Crystal record: WMoSi2 (P4mm)

The starting structure is a calculated one from the Alexandria database (agm003183358).

How was it computed?
Our DFT code relaxed the cell in r2SCAN, with our DFT code's soft PAW datasets, plane waves to 500 eV, Gaussian smearing of 0.1 eV. A copy was also relaxed with PBEsol (our DFT code).

Computing times, on virtual CPUs of a shared Intel Xeon server
Method | k-points | One run
r2SCAN (our DFT code) | 12×12×7 | 69 s on 1 CPU
PBEsol (our DFT code) | 12×12×7 | 51 s on 1 CPU
MS-B86bl (VASP) | 12×12×7 | not given
LAK (VASP) | 12×12×7 | not given
HSE06 (our DFT code) | 10×10×6 | 1.7 min on 2 CPUs
RPA@r2SCAN (VASP) | n/a | not given
PBEsol+DMFT (w2dynamics) | 18×18×10 | not given
One run is the wall time to compute the 4-atom cell from scratch, at fixed geometry with those k-points, plus any analysis of its bands, orbitals and charges, which differs between methods. The RPA's time for a cell covers about twenty starts of its program, on the primitive cell and several k-meshes, which count as one run. DMFT's k-points and times are for primitive cells, which can have fewer atoms, and one run covers its bands and all the iterations of its loop.

The plasma energy is the unscreened one, from the bands' slopes on the Fermi surface, which was sampled on a fine grid of its own, and not on the k-mesh. It is not the plasmon's energy, which is shifted by transitions between bands. Among metals that have been measured, Drude fits to optical data mostly come within 10% of such values for simple and noble metals. They are up to about 40% lower for transition metals and their compounds, and lower still for strongly correlated ones. The mean over directions is a root mean square. Spin-orbit coupling can matter with W: in tests on metals with 5d elements, it lowered the plasma energy by 5% typically and 17% at most. The resistivity is only the part that phonons cause in a perfect, ordered crystal, by the Boltzmann equation with harmonic phonons and no thermal expansion. In tests, half of 74 compounds measured 1.1 to 2 times r2SCAN's value, or 1.2 to 2.1 times PBEsol's, in part from their defects. A quarter measured more, carbides often several times as much, and a few about a third less than was computed. Spin-orbit coupling is left out, and can matter with W: in tests with Ta, W, Re, Ir and Pt, leaving it out put the resistivity 4 to 36% low. The mean over directions is the inverse of the mean conductivity, and is near a polycrystal's value.

Where are the atoms?
Tetragonal, P4mm (No. 99), with a = 3.174 Å, c = 5.541 Å
Si 1a (0, 0, 0.523), 1b (1/2, 1/2, 0.773)
Mo 1b (1/2, 1/2, 0.298)
W 1a (0, 0, 0.000)

What does the calculation predict?
Method | Formation energy (eV/atom) | Volume per atom (Å³) | Resistivity from phonons at 300 K (mean over directions), in μΩ cm | Drude plasma energy (mean over directions), in eV
r2SCAN | −0.301 | 13.95 | 19.9 | 3.52
PBEsol | −0.408 | 13.84 | 19.2 | 3.38

It has no band gap in r2SCAN, and the states at the Fermi level are mainly Mo d and W d. It has none in HSE06 either. Dynamical mean-field theory (PBEsol+DMFT in w2dynamics; U = 3.2 eV and J = 0.53 eV on Mo d) describes the paramagnet at 600 K. Such results depend on U and J. The paramagnet is a Fermi liquid. It has a mass enhancement of 1.0 and no large unscreened d moment.

What is known of its stability?
At 0 K, r2SCAN finds no imaginary vibration in a supercell of 128 atoms. The RPA's numerical error is about 5 meV per atom in a crystal with a clear gap and 15 in one without, or at times three times that, so it doesn't resolve smaller differences. In RPA@r2SCAN (VASP), at the r2SCAN geometry, this crystal's formation energy from the elements is −0.276 eV/atom.